Relaxed structures: Li2CdTl

Films of Li2CdTl with (110) faces were cut to different thicknesses. Each has the bulk's composition, and bare surfaces. The in-plane lattice was held at the bulk's, and all atoms relaxed.

The (110) surface of Li2CdTl (F-43m), 4.8 Å film, relaxed in PBEsol (GPAW):
8
Lattice="6.7258 0 0 0 4.7559 0 0 0 15.3833" pbc="T T F"
Li 4.921 0 6.422
Li 0.116 2.378 6.401
Tl 3.339 2.378 6.459
Cd 1.712 0 6.6
Cd 5.075 2.378 8.783
Tl 6.702 0 8.925
Li 3.479 0 8.982
Li 1.559 2.378 8.961

The (110) surface of Li2CdTl (F-43m), 7.1 Å film, relaxed in PBEsol (GPAW):
12
Lattice="6.7258 0 0 0 4.7559 0 0 0 17.7665" pbc="T T F"
Tl 3.388 2.378 6.334
Li 4.944 0 6.396
Cd 1.743 0 6.492
Li 0.049 2.378 6.538
Li 3.383 0 8.883
Tl 6.71 0 8.883
Li 1.695 2.378 8.883
Cd 4.955 2.378 8.883
Li 0.049 2.378 11.229
Cd 1.743 0 11.274
Li 4.944 0 11.37
Tl 3.388 2.378 11.432

The (110) surface of Li2CdTl (F-43m), 9.5 Å film, relaxed in PBEsol (GPAW):
16
Lattice="6.7258 0 0 0 4.7559 0 0 0 20.1498" pbc="T T F"
Tl 3.411 2.378 6.148
Li 0.064 2.378 6.492
Li 4.866 0 6.575
Cd 1.862 0 6.709
Li 1.788 2.378 8.758
Cd 4.875 2.378 8.757
Tl 6.66 0 8.851
Li 3.376 0 9.182
Li 0.013 2.378 10.968
Tl 3.297 2.378 11.298
Cd 1.513 0 11.392
Li 5.151 0 11.392
Cd 5.225 2.378 13.44
Li 1.503 2.378 13.575
Li 3.427 0 13.657
Tl 0.048 0 14.001
